Relaxed structures: Ba3SnNb2O9

Shear strain was applied to Ba3SnNb2O9 between [11-20] and [1-100]. The strain is the decrease of the right angle between them, in hundredths of a radian. Indices refer to the conventional cell of the ordered crystal (P-3m1). Only the atoms relaxed in the strained cells.

Ba3SnNb2O9 (P-3m1), +0.75% shear strain between [11-20] and [1-100], relaxed in PBEsol (VASP):
{"group": "P-1", "cell": {"a": 5.867, "b": 5.886, "c": 7.636, "alpha": 90.0, "beta": 90.0, "gamma": 119.68}, "sites": [["Ba", "1a", 0, 0, 0], ["Ba", "2i", 0.3333, 0.6667, 0.3029], ["Nb", "2i", 0.3333, 0.6667, 0.8346], ["O", "1c", 0, 0.5, 0], ["O", "1d", 0.5, 0, 0], ["O", "1e", 0.5, 0.5, 0], ["O", "2i", 0.1728, 0.8266, 0.7056], ["O", "2i", 0.1748, 0.3489, 0.7043], ["O", "2i", 0.3475, 0.1746, 0.295], ["Sn", "1b", 0, 0, 0.5]]}

Ba3SnNb2O9 (P-3m1), +1.5% shear strain between [11-20] and [1-100], relaxed in PBEsol (VASP):
{"group": "P-1", "cell": {"a": 5.848, "b": 5.886, "c": 7.636, "alpha": 90.0, "beta": 90.0, "gamma": 119.35}, "sites": [["Ba", "1a", 0, 0, 0], ["Ba", "2i", 0.3333, 0.6667, 0.303], ["Nb", "2i", 0.3334, 0.6667, 0.8346], ["O", "1c", 0, 0.5, 0], ["O", "1d", 0.5, 0, 0], ["O", "1e", 0.5, 0.5, 0], ["O", "2i", 0.1718, 0.8268, 0.7062], ["O", "2i", 0.176, 0.3503, 0.7035], ["O", "2i", 0.3474, 0.1753, 0.2949], ["Sn", "1b", 0, 0, 0.5]]}

Ba3SnNb2O9 (P-3m1), +2.25% shear strain between [11-20] and [1-100], relaxed in PBEsol (VASP):
{"group": "P-1", "cell": {"a": 5.829, "b": 5.886, "c": 7.636, "alpha": 90.0, "beta": 90.0, "gamma": 119.03}, "sites": [["Ba", "1a", 0, 0, 0], ["Ba", "2i", 0.3332, 0.6667, 0.3031], ["Nb", "2i", 0.3334, 0.6667, 0.8346], ["O", "1c", 0, 0.5, 0], ["O", "1d", 0.5, 0, 0], ["O", "1e", 0.5, 0.5, 0], ["O", "2i", 0.1709, 0.8271, 0.7068], ["O", "2i", 0.1771, 0.3517, 0.7028], ["O", "2i", 0.3474, 0.1762, 0.2949], ["Sn", "1b", 0, 0, 0.5]]}
